Relaxed structures: LiAu

In LiAu, every Au atom was replaced by Cu or Ag. Each began in the structure of LiAu, and the atoms and the lattice relaxed within its symmetry.

LiAu (R-3m), unstable to distortion according to a learned potential, relaxed in PBE (GPAW):
{"group": "R-3m", "cell": {"a": 2.949, "c": 12.932}, "sites": [["Au", "3a", 0, 0, 0], ["Li", "3b", 0, 0, 0.5]]}

LiCu (R-3m), relaxed in PBE (GPAW):
{"group": "R-3m", "cell": {"a": 2.627, "c": 13.068}, "sites": [["Cu", "3a", 0, 0, 0], ["Li", "3b", 0, 0, 0.5]]}

LiCu (R-3m), held on the lattice of LiAu, relaxed in PBE (GPAW):
{"group": "R-3m", "cell": {"a": 2.949, "c": 12.932}, "sites": [["Cu", "3a", 0, 0, 0], ["Li", "3b", 0, 0, 0.5]]}
